Relaxed structures: Ti4MnPd3

In Ti4MnPd3, every Ti atom was replaced by Zr or Hf. Each began in the structure of Ti4MnPd3, and the atoms and the lattice relaxed within its symmetry.

Ti4MnPd3 (P4/mmm), relaxed in BEEF-vdW (VASP):
{"group": "P4/mmm", "cell": {"a": 2.937, "c": 14.158}, "sites": [["Mn", "1c", 0.5, 0.5, 0], ["Pd", "1d", 0.5, 0.5, 0.5], ["Pd", "2h", 0.5, 0.5, 0.233], ["Ti", "2g", 0, 0, 0.1026], ["Ti", "2g", 0, 0, 0.3674]]}

Ti4MnPd3 (P4/mmm), relaxed in AM05 (VASP):
{"group": "P4/mmm", "cell": {"a": 2.876, "c": 13.983}, "sites": [["Mn", "1c", 0.5, 0.5, 0], ["Pd", "1d", 0.5, 0.5, 0.5], ["Pd", "2h", 0.5, 0.5, 0.2331], ["Ti", "2g", 0, 0, 0.1029], ["Ti", "2g", 0, 0, 0.3677]]}

Ti4MnPd3 (P4/mmm), relaxed in r2SCAN+rVV10 (our DFT code):
{"group": "P4/mmm", "cell": {"a": 2.905, "c": 13.931}, "sites": [["Mn", "1c", 0.5, 0.5, 0], ["Pd", "1d", 0.5, 0.5, 0.5], ["Pd", "2h", 0.5, 0.5, 0.2326], ["Ti", "2g", 0, 0, 0.1035], ["Ti", "2g", 0, 0, 0.3674]]}

Ti4MnPd3 (P4/mmm), relaxed in HSE06 (our DFT code):
{"group": "P4/mmm", "cell": {"a": 2.926, "c": 13.865}, "sites": [["Mn", "1c", 0.5, 0.5, 0], ["Pd", "1d", 0.5, 0.5, 0.5], ["Pd", "2h", 0.5, 0.5, 0.2305], ["Ti", "2g", 0, 0, 0.1032], ["Ti", "2g", 0, 0, 0.3672]]}

Ti4MnPd3 (P4/mmm), relaxed in HISS (our DFT code):
{"group": "P4/mmm", "cell": {"a": 2.955, "c": 13.633}, "sites": [["Mn", "1c", 0.5, 0.5, 0], ["Pd", "1d", 0.5, 0.5, 0.5], ["Pd", "2h", 0.5, 0.5, 0.2295], ["Ti", "2g", 0, 0, 0.1043], ["Ti", "2g", 0, 0, 0.3671]]}

Zr4MnPd3 (P4/mmm), relaxed in PBEsol (our DFT code):
{"group": "P4/mmm", "cell": {"a": 3.132, "c": 14.125}, "sites": [["Mn", "1c", 0.5, 0.5, 0], ["Pd", "1d", 0.5, 0.5, 0.5], ["Pd", "2h", 0.5, 0.5, 0.2371], ["Zr", "2g", 0, 0, 0.1095], ["Zr", "2g", 0, 0, 0.3692]]}

Zr4MnPd3 (P4/mmm), relaxed in BEEF-vdW (VASP):
{"group": "P4/mmm", "cell": {"a": 3.193, "c": 14.323}, "sites": [["Mn", "1c", 0.5, 0.5, 0], ["Pd", "1d", 0.5, 0.5, 0.5], ["Pd", "2h", 0.5, 0.5, 0.2375], ["Zr", "2g", 0, 0, 0.109], ["Zr", "2g", 0, 0, 0.3694]]}

Zr4MnPd3 (P4/mmm), relaxed in r2SCAN+rVV10 (our DFT code):
{"group": "P4/mmm", "cell": {"a": 3.217, "c": 13.681}, "sites": [["Mn", "1c", 0.5, 0.5, 0], ["Pd", "1d", 0.5, 0.5, 0.5], ["Pd", "2h", 0.5, 0.5, 0.2389], ["Zr", "2g", 0, 0, 0.1123], ["Zr", "2g", 0, 0, 0.3703]]}

Zr4MnPd3 (P4/mmm), relaxed in HISS (our DFT code):
{"group": "P4/mmm", "cell": {"a": 3.281, "c": 13.369}, "sites": [["Mn", "1c", 0.5, 0.5, 0], ["Pd", "1d", 0.5, 0.5, 0.5], ["Pd", "2h", 0.5, 0.5, 0.2414], ["Zr", "2g", 0, 0, 0.114], ["Zr", "2g", 0, 0, 0.3717]]}

Hf4MnPd3 (P4/mmm), relaxed in PBEsol (our DFT code):
{"group": "P4/mmm", "cell": {"a": 3.185, "c": 13.419}, "sites": [["Hf", "2g", 0, 0, 0.1124], ["Hf", "2g", 0, 0, 0.3704], ["Mn", "1c", 0.5, 0.5, 0], ["Pd", "1d", 0.5, 0.5, 0.5], ["Pd", "2h", 0.5, 0.5, 0.2406]]}

Hf4MnPd3 (P4/mmm), relaxed in BEEF-vdW (VASP):
{"group": "P4/mmm", "cell": {"a": 3.23, "c": 13.649}, "sites": [["Hf", "2g", 0, 0, 0.1116], ["Hf", "2g", 0, 0, 0.3705], ["Mn", "1c", 0.5, 0.5, 0], ["Pd", "1d", 0.5, 0.5, 0.5], ["Pd", "2h", 0.5, 0.5, 0.2409]]}

Hf4MnPd3 (P4/mmm), relaxed in AM05 (VASP):
{"group": "P4/mmm", "cell": {"a": 3.18, "c": 13.361}, "sites": [["Hf", "2g", 0, 0, 0.1125], ["Hf", "2g", 0, 0, 0.3704], ["Mn", "1c", 0.5, 0.5, 0], ["Pd", "1d", 0.5, 0.5, 0.5], ["Pd", "2h", 0.5, 0.5, 0.2406]]}

Hf4MnPd3 (P4/mmm), relaxed in r2SCAN+rVV10 (our DFT code):
{"group": "P4/mmm", "cell": {"a": 3.208, "c": 13.381}, "sites": [["Hf", "2g", 0, 0, 0.1128], ["Hf", "2g", 0, 0, 0.3706], ["Mn", "1c", 0.5, 0.5, 0], ["Pd", "1d", 0.5, 0.5, 0.5], ["Pd", "2h", 0.5, 0.5, 0.2409]]}

Hf4MnPd3 (P4/mmm), relaxed in HSE06 (our DFT code):
{"group": "P4/mmm", "cell": {"a": 3.255, "c": 13.301}, "sites": [["Hf", "2g", 0, 0, 0.1134], ["Hf", "2g", 0, 0, 0.3709], ["Mn", "1c", 0.5, 0.5, 0], ["Pd", "1d", 0.5, 0.5, 0.5], ["Pd", "2h", 0.5, 0.5, 0.2418]]}

Hf4MnPd3 (P4/mmm), relaxed in HISS (our DFT code):
{"group": "P4/mmm", "cell": {"a": 3.258, "c": 13.286}, "sites": [["Hf", "2g", 0, 0, 0.1135], ["Hf", "2g", 0, 0, 0.371], ["Mn", "1c", 0.5, 0.5, 0], ["Pd", "1d", 0.5, 0.5, 0.5], ["Pd", "2h", 0.5, 0.5, 0.242]]}

Hf4MnPd3 (P4/mmm), held on the lattice of Ti4MnPd3, relaxed in r2SCAN (our DFT code):
{"group": "P4/mmm", "cell": {"a": 2.915, "c": 13.975}, "sites": [["Hf", "2g", 0, 0, 0.1077], ["Hf", "2g", 0, 0, 0.3688], ["Mn", "1c", 0.5, 0.5, 0], ["Pd", "1d", 0.5, 0.5, 0.5], ["Pd", "2h", 0.5, 0.5, 0.2367]]}

Hf4MnPd3 (P4/mmm), held on the lattice of Ti4MnPd3, relaxed in PBEsol (our DFT code):
{"group": "P4/mmm", "cell": {"a": 2.879, "c": 13.991}, "sites": [["Hf", "2g", 0, 0, 0.1075], ["Hf", "2g", 0, 0, 0.3688], ["Mn", "1c", 0.5, 0.5, 0], ["Pd", "1d", 0.5, 0.5, 0.5], ["Pd", "2h", 0.5, 0.5, 0.2369]]}

Hf4MnPd3 (P4/mmm), held on the lattice of Ti4MnPd3, relaxed in BEEF-vdW (VASP):
{"group": "P4/mmm", "cell": {"a": 2.937, "c": 14.159}, "sites": [["Hf", "2g", 0, 0, 0.1073], ["Hf", "2g", 0, 0, 0.3689], ["Mn", "1c", 0.5, 0.5, 0], ["Pd", "1d", 0.5, 0.5, 0.5], ["Pd", "2h", 0.5, 0.5, 0.237]]}

Hf4MnPd3 (P4/mmm), held on the lattice of Ti4MnPd3, relaxed in r2SCAN+rVV10 (our DFT code):
{"group": "P4/mmm", "cell": {"a": 2.905, "c": 13.931}, "sites": [["Hf", "2g", 0, 0, 0.1078], ["Hf", "2g", 0, 0, 0.3688], ["Mn", "1c", 0.5, 0.5, 0], ["Pd", "1d", 0.5, 0.5, 0.5], ["Pd", "2h", 0.5, 0.5, 0.2367]]}

Hf4MnPd3 (P4/mmm), held on the lattice of Ti4MnPd3, relaxed in HISS (our DFT code):
{"group": "P4/mmm", "cell": {"a": 2.954, "c": 13.638}, "sites": [["Hf", "2g", 0, 0, 0.1081], ["Hf", "2g", 0, 0, 0.3686], ["Mn", "1c", 0.5, 0.5, 0], ["Pd", "1d", 0.5, 0.5, 0.5], ["Pd", "2h", 0.5, 0.5, 0.2357]]}
